Crystal record: Rb2Be2BrCl5 (Cm)

Rb2Be2BrCl5 was modelled from RbBeCl3 (Cmc21) by replacing 16.7% of the Cl by Br in an ordered pattern.

r2SCAN: meta-GGA DFT (our DFT code), gave the structure
G0W0@HSE06: many-body GW (VASP), at the r2SCAN geometry
PBEsol: plane-wave DFT (our DFT code), relaxed for itself

Computing times, on virtual CPUs of a shared Intel Xeon server
Method | k-points | One run
r2SCAN (our DFT code) | 4×4×4 | 3.1 min on 1 CPU
PBEsol (our DFT code) | 4×4×4 | 1.9 min on 1 CPU
HSE06 (our DFT code) | 2×2×2 | 77 s on 1 CPU
DD-RSH-CAM (our DFT code) | 2×2×2 | 2.6 min on 1 CPU
G0W0@HSE06 (VASP) | 2×2×2 | not given
evGW@r2SCAN (VASP) | 2×2×2 | not given
One run is the wall time to compute the 10-atom cell from scratch, at fixed geometry with those k-points, plus any analysis of its bands, orbitals and charges, which differs between methods. One run of DD-RSH-CAM (our DFT code) leaves out the run for its permittivity.

The G0W0@HSE06 gap is rough, as its basis and k-mesh aren't fully converged. The formation energy's elemental references include the Br2 molecule.

Method | Band gap (eV) | Formation energy (eV/atom) | Volume per atom (Å³) | Mean static permittivity
r2SCAN | 5.69 | −1.892 | 28.07 | 5.3
G0W0@HSE06 | 7.91 | n/a | n/a | n/a
PBEsol | 4.97 | −1.701 | 27.77 | 5.7

In r2SCAN the gap is indirect; the valence edge is mainly Cl p and Br p. evGW@r2SCAN tends to overestimate gaps. The self-consistent evGW@r2SCAN in the program VASP gives a band gap of 8.47 eV.

At 0 K, r2SCAN finds no imaginary vibration at the zone centre, though PBEsol finds almost no stiffness against one strain. Its r2SCAN energy of mixing from RbBeCl3 and RbBeBr3 in the Cmc21 structure is +6 meV/atom.

data_Rb2Be2BrCl5
_symmetry_space_group_name_H-M 'Cm'
_symmetry_Int_Tables_number 8
_cell_length_a 13.765
_cell_length_b 6.921
_cell_length_c 5.893
_cell_angle_alpha 90
_cell_angle_beta 91.1
_cell_angle_gamma 90
loop_
_atom_site_label
_atom_site_fract_x
_atom_site_fract_y
_atom_site_fract_z
Be1 0.5759 0 0.0731
Be2 0.422 0 0.5944
Br1 0.5734 0 0.4622
Cl1 0.4336 0 0.9543
Cl2 0.1423 0.2559 0.9947
Cl3 0.3557 0.2428 0.5057
Rb1 0.8544 0 0.9985
Rb2 0.1448 0 0.4921